Relaxed structures: TiVC2

Films of TiVC2 with (11-20) faces were cut to different thicknesses. Each has the bulk's composition, and bare surfaces. Indices refer to the conventional cell of the ordered crystal (R-3m). On the cubic axes of the simpler crystal in which Ti and V aren't told apart, (11-20) is of the type {110}. The in-plane lattice was held at the bulk's, and all atoms relaxed.

The (11-20) surface of TiVC2 (R-3m), 4.5 Å film, relaxed in PBE (Quantum ESPRESSO):
12
Lattice="5.1998 0 0 -1.7232 4.8899 0 0 0 15.9954" pbc="T T F"
C 0.757 1.255 6.466
C 2.72 3.635 6.466
Ti 2.6 0 6.582
V -0.862 2.445 6.708
V 0 0 7.998
C 3.478 1.195 7.998
Ti 1.738 2.445 7.998
C -0.002 3.695 7.998
V -0.862 2.445 9.287
Ti 2.6 0 9.413
C 0.757 1.255 9.53
C 2.72 3.635 9.53

The (11-20) surface of TiVC2 (R-3m), 6.0 Å film, relaxed in PBE (Quantum ESPRESSO):
16
Lattice="5.1998 0 0 -1.7232 4.8899 0 0 0 17.4932" pbc="T T F"
C 0.751 1.261 6.494
C 2.726 3.629 6.494
Ti 2.6 0 6.584
V -0.862 2.445 6.784
V 0 0 7.833
C 3.491 1.218 7.965
Ti 1.738 2.445 7.952
C -0.014 3.672 7.965
Ti 2.6 0 9.542
C 0.847 1.227 9.528
C 2.629 3.663 9.528
V -0.862 2.445 9.66
V 0 0 10.71
Ti 1.738 2.445 10.91
C 3.587 1.184 11
C -0.111 3.706 11

The (11-20) surface of TiVC2 (R-3m), 7.5 Å film, relaxed in PBE (Quantum ESPRESSO):
20
Lattice="5.1998 0 0 -1.7232 4.8899 0 0 0 18.9909" pbc="T T F"
C 0.749 1.257 6.484
C 2.727 3.633 6.484
Ti 2.6 0 6.595
V -0.862 2.445 6.755
V 0 0 7.931
C 3.491 1.219 7.966
Ti 1.738 2.445 7.978
C -0.014 3.671 7.966
Ti 2.6 0 9.495
C 0.83 1.212 9.495
V -0.862 2.445 9.495
C 2.647 3.678 9.495
C 3.491 1.219 11.024
Ti 1.738 2.445 11.013
C -0.014 3.671 11.024
V 0 0 11.06
V -0.862 2.445 12.235
Ti 2.6 0 12.396
C 0.749 1.257 12.507
C 2.727 3.633 12.507

The (11-20) surface of TiVC2 (R-3m), 9.0 Å film, relaxed in PBE (Quantum ESPRESSO):
24
Lattice="5.1998 0 0 -1.7232 4.8899 0 0 0 20.4886" pbc="T T F"
C 0.745 1.26 6.492
C 2.732 3.63 6.492
Ti 2.6 0 6.579
V -0.862 2.445 6.754
V 0 0 7.911
C 3.49 1.218 7.959
Ti 1.738 2.445 7.977
C -0.013 3.672 7.959
Ti 2.6 0 9.51
C 0.829 1.209 9.497
C 2.648 3.681 9.497
V -0.862 2.445 9.576
V 0 0 10.913
C 3.509 1.236 10.991
Ti 1.738 2.445 10.978
C -0.033 3.654 10.991
Ti 2.6 0 12.511
C 0.849 1.227 12.53
C 2.628 3.663 12.53
V -0.862 2.445 12.578
V 0 0 13.735
Ti 1.738 2.445 13.91
C 3.594 1.185 13.997
C -0.117 3.705 13.997
